Relaxed structures: Ba2TiMoO6

In Ba2TiMoO6, every Ba atom was replaced by Ca or Pb. Each began in the structure of Ba2TiMoO6, and the atoms and the lattice relaxed within its symmetry.

Pb2TiMoO6 (Fm-3m), held on the lattice of Ba2TiMoO6, spin-polarized, relaxed in PBE (GPAW):
{"group": "Fm-3m", "cell": {"a": 8.097}, "sites": [["Mo", "4a", 0, 0, 0], ["O", "24e", 0, 0, 0.2491], ["Pb", "8c", 0.25, 0.25, 0.25], ["Ti", "4b", 0, 0, 0.5]]}
